Crystal record: CrFeAl (I4mm)

This crystal was derived from MnFeAl (I4mm) by replacing Mn by Cr.

PBEsol: plane-wave DFT (VASP), gave the structure
SevenNet-l3i5: machine-learned potential, relaxed for itself

Computing times, on virtual CPUs of a shared Intel Xeon server
Method | k-points | One run
PBEsol (VASP) | 13×13×13 | 36 s on 1 CPU
r2SCAN-L (VASP) | 13×13×13 | 71 s on 1 CPU
RPA@PBEsol (VASP) | n/a | 30 min on 8 CPUs
SevenNet-l3i5 | n/a | under 1 s on 1 CPU
One run is the wall time to compute the 3-atom cell from scratch, at fixed geometry with those k-points, plus any analysis of its bands, orbitals and charges, which differs between methods. The RPA's time for a cell covers about twenty starts of its program, on the primitive cell and several k-meshes, which count as one run.

The properties listed below are for a state with no moment on Cr or Fe. The Fermi velocity is from interpolated bands, which at times puts it 10 to 20% too low. The density of states is a broadened average over interpolated bands, and can be 20% or more from the value at the Fermi level itself.

The crystal is tetragonal (I4mm). Its primitive cell in POSCAR format:
CrFeAl
1.0
0 -2.7539 0
-2.7539 0 0
1.3769 -1.3769 -4.5155
Al Cr Fe
1 1 1
Direct
0.6804 0.3196 0.6392
0.9977 0.0023 0.0046
0.3493 0.6507 0.3014

At 0 K, SevenNet-l3i5 finds no imaginary vibration in a supercell of 24 atoms. The RPA's numerical error is about 5 meV per atom in a crystal with a clear gap and 15 in one without (40 in a magnetic metal), or at times three times that, so it doesn't resolve smaller differences. Its formation energies count from magnetic elements whose own energies can be 0.1 to 0.2 eV per atom off. In RPA@PBEsol (VASP), at the PBEsol geometry and so with some strain energy, this crystal's formation energy from the elements is −0.096 eV/atom.

Formation energy (eV/atom): PBEsol gives −0.204, SevenNet-l3i5 gives −0.245
Volume per atom (Å³): PBEsol gives 11.41, SevenNet-l3i5 gives 11.96
Bulk modulus (GPa): SevenNet-l3i5 gives 175
Density of states at E_F (states/eV per atom): PBEsol gives 0.79
Mean Fermi velocity (10⁵ m/s): PBEsol gives 2.3

It has no band gap in PBEsol, and the states at the Fermi level are mainly Cr d and Fe d.